Computed properties of Hf3Sn2Se7Te3 (P3m1)

Hf3Sn2Se7Te3 was modelled from Hf3Zr2Se7Te3 (P3m1; itself made from HfSe2 by substitution) by replacing Zr by Sn.

The geometry is from r2SCAN+D3(BJ) (VASP, 450 eV cutoff) under symmetry constraints. Single-point runs followed with the hybrid HSE06+D3(BJ) (VASP). Values from rev-vdW-DF2 (Quantum ESPRESSO) and SCAN+rVV10 (VASP) follow a separate relaxation.

Computing times, on virtual CPUs of a shared Intel Xeon server
Method | k-points | One run
r2SCAN+D3(BJ) (VASP) | 9×9×1 | not given
r2SCAN+D3(BJ) (GPAW) | 9×9×1 | 13 min on 8 CPUs
rev-vdW-DF2 (Quantum ESPRESSO) | 9×9×1 | not given
r2SCAN+rVV10 (VASP) | 9×9×1 | not given
SCAN+rVV10 (VASP) | 9×9×1 | not given
HSE06+D3(BJ) (VASP) | 8×8×1 | not given
One run is the wall time to compute the 15-atom cell from scratch, at fixed geometry with those k-points, plus any analysis of its bands, orbitals and charges, which differs between methods. HSE06+D3(BJ) (VASP) takes its exact exchange from every second k-point along each axis.

HSE06+D3(BJ) tends to make a metal's bands too wide and its moments too large, so a GGA is often nearer to measurement. SCAN+rVV10 is the meta-GGA SCAN with nonlocal correlation for dispersion forces. The density of states is a broadened average over interpolated bands, and can be 20% or more from the value at the Fermi level itself.

Property | r2SCAN+D3(BJ) | HSE06+D3(BJ) | rev-vdW-DF2 | SCAN+rVV10
Formation energy (eV/atom) | −0.951 | n/a | −0.799 | −0.854
Volume per atom (Å³) | 27.34 | n/a | 27.26 | 27.37
Density of states within 0.4 eV of E_F (states/eV per atom) | 0.15 | 0.10 | 0.24 | 0.18

It has no band gap in r2SCAN+D3(BJ), and the states at the Fermi level are mainly Hf d and Te p. It has none in HSE06+D3(BJ) either.

The crystal is trigonal (P3m1). Its primitive cell in fractional coordinates:
a, b, c = 3.842, 3.842, 32.072 Å; α, β, γ = 90°, 90°, 120°
Se 0.6667 0.3333 0.1492
Se 0.6667 0.3333 0.3527
Se 0.3333 0.6667 0.4471
Se 0.6667 0.3333 0.7517
Se 0.3333 0.6667 0.6572
Se 0.6667 0.3333 0.9461
Se 0.3333 0.6667 0.8497
Sn 0 0 0.6082
Sn 0 0 0.8007
Te 0.3333 0.6667 0.0489
Te 0.3333 0.6667 0.2521
Te 0.6667 0.3333 0.55
Hf 0 0 0.9915
Hf 0 0 0.1949
Hf 0 0 0.3999